Orthorhombic Mn2Bi2Rh2O9 from first principles

The starting structure is that of Bi2Fe2Ga2O9 (Pbam), with Fe replaced by Mn, and Ga replaced by Rh.

VASP relaxed the atoms and the lattice in PBE+U, with PBE PAW potentials (O, Mn_pv, Rh_pv, Bi), a 520 eV cutoff, Gaussian smearing of 0.05 eV, U = 3.9 eV on Mn d and 3×3×4 k-points along the computed cell's own vectors. r2SCAN was run once at that geometry, with no U, from the same starting spins. The spins are collinear and spin–orbit coupling is left out, so no moment has an orbital part. An atom's moment is the part within a sphere round it, so the atoms' moments needn't add up to the cell's. In a test, such moments on V to Ni lay typically 0.2 to 0.4 μB from measured ordered moments. In a test, a search of spin orders like the one below ended with antiparallel spins for three in four known antiferromagnets, and with parallel ones for seven in eight ferromagnets.

Computing times, on virtual CPUs of a shared server
Method | k-points | Work | Runs | Total CPU time
PBE+U (VASP) | 3×3×4 | 1 cell of 30 atoms, relaxed | 16 | 18 h
r2SCAN (VASP) | 3×3×4 | 1 cell of 30 atoms, fixed geometry | 1 | 74 min
A total includes any relaxation, mostly from another method's geometry, and further runs for band edges, spin states, other properties or references, whose cells and meshes can differ.

A machine-learned potential finds that the relaxed structure, once disturbed, distorts and gains about 15 meV per atom or more. The atoms moved far, or the cell changed much in shape, as it relaxed. So its bonds may not be those of the starting structure. In a metal, r2SCAN tends to overstate moments. The PBE+U formation energy is against the pure elements, each relaxed by the same method but with no U on Mn. It includes the fitted corrections of Wang et al. (2021) that the Materials Project uses: −0.687 eV for each O and −1.668 eV for each Mn. In a test on known compounds, such values lay typically 0.05 eV per atom from measured enthalpies, and over 0.18 in one case of ten. It doesn't show whether the crystal is stable against other compounds.

Property | Method and value
Net spin moment of the 30-atom cell | PBE+U gives 19.92 μB, r2SCAN gives 20.01 μB
Formation energy | PBE+U gives −1.407 eV/atom
Volume | PBE+U gives 13.92 Å³ per atom

In PBE+U the state given has parallel spins, and no gap or one of under 0.1 eV. Its spins started with sizes of 5 μB on Mn and 1 μB on Rh. The crystal was first relaxed from a start with parallel spins, and two other patterns of signs were then tried at that geometry. The first state is the one given. The nearest other had antiparallel spins that cancel, and lay 3 meV per atom of Mn above it. So small a difference leaves the true order open. The relaxation kept the symmetry of the atoms and their starting spins. Any distortions of under 0.02 Å were then averaged out.

The crystal is orthorhombic (Pbam). Its 30-atom cell in extended XYZ format, in Å:
30
Lattice="7.1686 0 0 0 8.5267 0 0 0 6.8323" pbc="T T T"
O 4.46 6.103 1.533
O 2.708 2.423 5.299
O 0.876 6.687 1.533
O 2.314 4.759 0
O 4.854 3.768 0
O 0.876 6.687 5.299
O 2.708 2.423 1.533
O 0 4.263 3.416
O 6.293 1.84 5.299
O 5.898 8.031 0
O 2.705 5.391 3.416
O 6.289 7.399 3.416
O 1.27 0.496 0
O 0.879 1.128 3.416
O 3.584 0 3.416
O 4.463 3.136 3.416
O 4.46 6.103 5.299
O 6.293 1.84 1.533
Mn 3.584 4.263 5.143
Mn 0 0 1.69
Mn 0 0 5.143
Mn 3.584 4.263 1.69
Rh 4.354 6.756 3.416
Rh 6.399 2.492 3.416
Rh 0.77 6.034 3.416
Rh 2.814 1.771 3.416
Bi 4.636 1.601 0
Bi 2.533 6.925 0
Bi 1.051 2.662 0
Bi 6.117 5.865 0

Spin moments in μB, in the same order of atoms:
PBE+U: −0.05 −0.05 −0.05 −0.01 −0.01 −0.05 −0.05 0.30 −0.05 −0.01 0.01 0.01 −0.01 0.01 0.30 0.01 −0.05 −0.05 4.34 4.34 4.34 4.34 0.34 0.34 0.34 0.34 0.03 0.03 0.03 0.03
r2SCAN: −0.03 −0.03 −0.03 0.03 0.03 −0.03 −0.03 0.42 −0.03 0.03 0.02 0.02 0.03 0.02 0.42 0.02 −0.03 −0.03 4.08 4.08 4.08 4.08 0.47 0.47 0.47 0.47 0.03 0.03 0.03 0.03